Relaxed structures: Ta3Mo2

In Ta3Mo2, one Ta atom in 21 (next to 7 Mo and 7 Ta) was replaced by Ti, V or Zr. All runs used one cell of 35 atoms, in which the atoms and the lattice relaxed.

Ta3Mo2 (R-3m), relaxed in PBEsol:
{"group": "R-3m", "cell": {"a": 4.508, "c": 14.142}, "sites": [["Mo", "6c", 0, 0, 0.4026], ["Ta", "3a", 0, 0, 0], ["Ta", "6c", 0, 0, 0.2064]]}

Ta3Mo2 (R-3m), relaxed in r2SCAN+D3(BJ)-ATM:
{"group": "R-3m", "cell": {"a": 4.519, "c": 14.253}, "sites": [["Mo", "6c", 0, 0, 0.4028], ["Ta", "3a", 0, 0, 0], ["Ta", "6c", 0, 0, 0.2069]]}

Ti substituting for Ta (next to 7 Mo and 7 Ta) in Ta3Mo2 (R-3m), 1 in 21, relaxed in r2SCAN:
{"group": "R3", "cell": {"a": 11.982, "c": 14.263}, "sites": [["Mo", "3a", 0, 0, 0.403], ["Mo", "3a", 0, 0, 0.5967], ["Mo", "9b", 0.0473, 0.8099, 0.0702], ["Mo", "9b", 0.0475, 0.8091, 0.2636], ["Mo", "9b", 0.1427, 0.4287, 0.5973], ["Mo", "9b", 0.143, 0.4287, 0.4027], ["Ta", "3a", 0, 0, 0.0009], ["Ta", "3a", 0, 0, 0.7932], ["Ta", "9b", 0.0478, 0.8097, 0.6666], ["Ta", "9b", 0.0478, 0.8096, 0.4592], ["Ta", "9b", 0.048, 0.8098, 0.8739], ["Ta", "9b", 0.1427, 0.4282, 0.2067], ["Ta", "9b", 0.143, 0.4291, 0.793], ["Ta", "9b", 0.1437, 0.4298, 0.9994], ["Ti", "3a", 0, 0, 0.209]]}

Ti substituting for Ta (next to 7 Mo and 7 Ta) in Ta3Mo2 (R-3m), 1 in 21, relaxed in PBEsol:
{"group": "R3", "cell": {"a": 11.918, "c": 14.123}, "sites": [["Mo", "3a", 0, 0, 0.4031], ["Mo", "3a", 0, 0, 0.5973], ["Mo", "9b", 0.0474, 0.238, 0.0691], ["Mo", "9b", 0.0476, 0.238, 0.2642], ["Mo", "9b", 0.1426, 0.7141, 0.4028], ["Mo", "9b", 0.1432, 0.714, 0.5969], ["Ta", "3a", 0, 0, 0.2063], ["Ta", "3a", 0, 0, 0.9992], ["Ta", "9b", 0.0471, 0.2373, 0.8731], ["Ta", "9b", 0.0473, 0.2369, 0.6673], ["Ta", "9b", 0.0478, 0.2385, 0.4605], ["Ta", "9b", 0.1428, 0.7143, 0.0002], ["Ta", "9b", 0.1429, 0.7145, 0.2068], ["Ta", "9b", 0.1431, 0.7146, 0.7934], ["Ti", "3a", 0, 0, 0.7917]]}

Ti substituting for Ta (next to 7 Mo and 7 Ta) in Ta3Mo2 (R-3m), 1 in 21, relaxed in r2SCAN+D3(BJ)-ATM:
{"group": "R3", "cell": {"a": 11.954, "c": 14.227}, "sites": [["Mo", "3a", 0, 0, 0.4033], ["Mo", "3a", 0, 0, 0.5971], ["Mo", "9b", 0.0474, 0.238, 0.0694], ["Mo", "9b", 0.0476, 0.238, 0.264], ["Mo", "9b", 0.1425, 0.7141, 0.4031], ["Mo", "9b", 0.1433, 0.714, 0.5965], ["Ta", "3a", 0, 0, 0.2068], ["Ta", "3a", 0, 0, 0.9991], ["Ta", "9b", 0.0472, 0.2375, 0.8736], ["Ta", "9b", 0.0473, 0.2369, 0.6673], ["Ta", "9b", 0.0478, 0.2384, 0.46], ["Ta", "9b", 0.1429, 0.7145, 0.2073], ["Ta", "9b", 0.143, 0.7144, 0.0001], ["Ta", "9b", 0.1431, 0.7147, 0.7929], ["Ti", "3a", 0, 0, 0.7911]]}

V substituting for Ta (next to 7 Mo and 7 Ta) in Ta3Mo2 (R-3m), 1 in 21, relaxed in r2SCAN:
{"group": "R3", "cell": {"a": 11.953, "c": 14.264}, "sites": [["Mo", "3a", 0, 0, 0.4011], ["Mo", "3a", 0, 0, 0.5974], ["Mo", "9b", 0.0468, 0.812, 0.2628], ["Mo", "9b", 0.0476, 0.8098, 0.0694], ["Mo", "9b", 0.1426, 0.428, 0.4029], ["Mo", "9b", 0.1427, 0.4285, 0.5972], ["Ta", "3a", 0, 0, 0.0014], ["Ta", "3a", 0, 0, 0.7932], ["Ta", "9b", 0.0474, 0.8097, 0.4596], ["Ta", "9b", 0.0479, 0.8095, 0.6668], ["Ta", "9b", 0.0482, 0.8095, 0.8736], ["Ta", "9b", 0.1429, 0.4281, 0.207], ["Ta", "9b", 0.1436, 0.4296, 0.9998], ["Ta", "9b", 0.1453, 0.4319, 0.7939], ["V", "3a", 0, 0, 0.2075]]}

V substituting for Ta (next to 7 Mo and 7 Ta) in Ta3Mo2 (R-3m), 1 in 21, relaxed in PBEsol:
{"group": "R3", "cell": {"a": 11.898, "c": 14.107}, "sites": [["Mo", "3a", 0, 0, 0.4007], ["Mo", "3a", 0, 0, 0.5975], ["Mo", "9b", 0.0468, 0.8119, 0.2631], ["Mo", "9b", 0.0476, 0.8099, 0.0693], ["Mo", "9b", 0.1426, 0.4281, 0.4027], ["Mo", "9b", 0.1427, 0.4285, 0.5975], ["Ta", "3a", 0, 0, 0.0016], ["Ta", "3a", 0, 0, 0.7938], ["Ta", "9b", 0.0474, 0.8096, 0.4601], ["Ta", "9b", 0.0478, 0.8094, 0.6668], ["Ta", "9b", 0.0482, 0.8096, 0.8731], ["Ta", "9b", 0.1429, 0.4281, 0.2064], ["Ta", "9b", 0.1436, 0.4296, 0.9997], ["Ta", "9b", 0.1452, 0.4318, 0.7944], ["V", "3a", 0, 0, 0.207]]}

V substituting for Ta (next to 7 Mo and 7 Ta) in Ta3Mo2 (R-3m), 1 in 21, relaxed in r2SCAN+D3(BJ)-ATM:
{"group": "R3", "cell": {"a": 11.925, "c": 14.226}, "sites": [["Mo", "3a", 0, 0, 0.4026], ["Mo", "3a", 0, 0, 0.5989], ["Mo", "9b", 0.0475, 0.2382, 0.0695], ["Mo", "9b", 0.0478, 0.2386, 0.2637], ["Mo", "9b", 0.1432, 0.7143, 0.5973], ["Mo", "9b", 0.1454, 0.7134, 0.4039], ["Ta", "3a", 0, 0, 0.2068], ["Ta", "3a", 0, 0, 0.9986], ["Ta", "9b", 0.0467, 0.2347, 0.8727], ["Ta", "9b", 0.0474, 0.2371, 0.6669], ["Ta", "9b", 0.0482, 0.2386, 0.4597], ["Ta", "9b", 0.1428, 0.7146, 0.9998], ["Ta", "9b", 0.1429, 0.7149, 0.7931], ["Ta", "9b", 0.143, 0.7141, 0.207], ["V", "3a", 0, 0, 0.7926]]}

Zr substituting for Ta (next to 7 Mo and 7 Ta) in Ta3Mo2 (R-3m), 1 in 21, relaxed in r2SCAN:
{"group": "R3", "cell": {"a": 12.005, "c": 14.322}, "sites": [["Mo", "3a", 0, 0, 0.4053], ["Mo", "3a", 0, 0, 0.5966], ["Mo", "9b", 0.0476, 0.8092, 0.0696], ["Mo", "9b", 0.0485, 0.807, 0.2648], ["Mo", "9b", 0.1429, 0.4292, 0.4027], ["Mo", "9b", 0.1431, 0.4288, 0.5971], ["Ta", "3a", 0, 0, 0.7927], ["Ta", "3a", 0, 0, 0.9985], ["Ta", "9b", 0.0472, 0.8093, 0.6663], ["Ta", "9b", 0.0474, 0.8094, 0.8736], ["Ta", "9b", 0.048, 0.8096, 0.4595], ["Ta", "9b", 0.1413, 0.4263, 0.7921], ["Ta", "9b", 0.142, 0.4275, 0.0005], ["Ta", "9b", 0.1424, 0.4283, 0.2069], ["Zr", "3a", 0, 0, 0.2078]]}

Zr substituting for Ta (next to 7 Mo and 7 Ta) in Ta3Mo2 (R-3m), 1 in 21, relaxed in PBEsol:
{"group": "R3", "cell": {"a": 11.944, "c": 14.173}, "sites": [["Mo", "3a", 0, 0, 0.4049], ["Mo", "3a", 0, 0, 0.597], ["Mo", "9b", 0.0476, 0.8092, 0.0692], ["Mo", "9b", 0.0484, 0.8073, 0.265], ["Mo", "9b", 0.1429, 0.4291, 0.4025], ["Mo", "9b", 0.143, 0.4288, 0.5973], ["Ta", "3a", 0, 0, 0.7932], ["Ta", "3a", 0, 0, 0.9985], ["Ta", "9b", 0.0472, 0.8093, 0.6664], ["Ta", "9b", 0.0474, 0.8094, 0.873], ["Ta", "9b", 0.048, 0.8096, 0.4601], ["Ta", "9b", 0.1415, 0.4266, 0.7927], ["Ta", "9b", 0.1422, 0.4276, 0.0004], ["Ta", "9b", 0.1424, 0.4283, 0.2064], ["Zr", "3a", 0, 0, 0.2072]]}

Zr substituting for Ta (next to 7 Mo and 7 Ta) in Ta3Mo2 (R-3m), 1 in 21, relaxed in r2SCAN+D3(BJ)-ATM:
{"group": "R3", "cell": {"a": 11.977, "c": 14.285}, "sites": [["Mo", "3a", 0, 0, 0.4034], ["Mo", "3a", 0, 0, 0.5948], ["Mo", "9b", 0.0471, 0.2375, 0.264], ["Mo", "9b", 0.0476, 0.2379, 0.0696], ["Mo", "9b", 0.1404, 0.7151, 0.4019], ["Mo", "9b", 0.1426, 0.7142, 0.5971], ["Ta", "3a", 0, 0, 0.0015], ["Ta", "3a", 0, 0, 0.2073], ["Ta", "9b", 0.0474, 0.2384, 0.4598], ["Ta", "9b", 0.0479, 0.2392, 0.6662], ["Ta", "9b", 0.0483, 0.2403, 0.8745], ["Ta", "9b", 0.1427, 0.7138, 0.0004], ["Ta", "9b", 0.1427, 0.7141, 0.7932], ["Ta", "9b", 0.143, 0.7146, 0.2071], ["Zr", "3a", 0, 0, 0.7922]]}
